Computed properties of Cr2RuPt (Pmmm)

Cr2RuPt was derived from V2RuPt (Cmmm) by replacing V by Cr.

Method
The geometry is from r2SCAN (VASP, 500 eV cutoff) under symmetry constraints. Single-point runs followed with RPA@r2SCAN (VASP). Values from PBEsol (VASP) follow a separate relaxation.

Computing times, on virtual CPUs of a shared Intel Xeon server
Method | k-points | One run
r2SCAN (VASP) | 7×7×9 | not given
r2SCAN (GPAW) | 7×7×9 | 8.4 min on 8 CPUs
PBEsol (VASP) | 7×7×9 | not given
OFR2 (VASP) | 7×7×9 | not given
RPA@r2SCAN (VASP) | n/a | not given
One run is the wall time to compute the 8-atom cell from scratch, at fixed geometry with those k-points, plus any analysis of its bands, orbitals and charges, which differs between methods. The RPA's time for a cell covers about twenty starts of its program, on the primitive cell and several k-meshes, which count as one run.

To within 0.02 Å, the relaxed crystal has the higher symmetry P4/mmm. A machine-learned potential finds that this structure, once disturbed, distorts and gains at least 12 meV per atom. In a test of crystals so near a higher symmetry, about one in twenty had stopped over 1 meV per atom short of its minimum. The properties listed below are for a state with no moment on Cr. Bulk Cr2RuPt was computed without spin, since parallel spins gain little or nothing in it. At its relaxed geometry under PBEsol, an antiparallel start keeps its moments and ends about 15 meV per magnetic atom lower, which may be the k-mesh's error, so whether it is magnetic is left open. The RPA's numerical error is about 5 meV per atom in a crystal with a clear gap and 15 in one without, or at times three times that, so it doesn't resolve smaller differences. Its formation energies count from magnetic elements whose own energies can be 0.1 to 0.2 eV per atom off. The density of states is a broadened average over interpolated bands, and can be 20% or more from the value at the Fermi level itself.

Structure
data_Cr2RuPt
_symmetry_space_group_name_H-M 'Pmmm'
_symmetry_Int_Tables_number 47
_cell_length_a 3.669
_cell_length_b 3.751
_cell_length_c 3.756
_cell_angle_alpha 90
_cell_angle_beta 90
_cell_angle_gamma 90
loop_
_atom_site_label
_atom_site_fract_x
_atom_site_fract_y
_atom_site_fract_z
Cr1 0 0 0
Cr2 0 0.5 0.5
Ru1 0.5 0 0.5
Pt1 0.5 0.5 0

Stability
At 0 K, the machine-learned potential SevenNet-0 finds it unstable, with imaginary vibration at the zone centre (down to 52i cm⁻¹). In r2SCAN it is unstable against its elements.

Properties
Property | r2SCAN | PBEsol | RPA@r2SCAN
Formation energy (eV/atom) | 0.105 | −0.058 | −0.107
Volume per atom (Å³) | 12.92 | 12.73 | n/a
Density of states within 0.4 eV of E_F (states/eV per atom) | 1.02 | 1.11 | n/a

It has no band gap in r2SCAN, and the states at the Fermi level are mainly Cr d.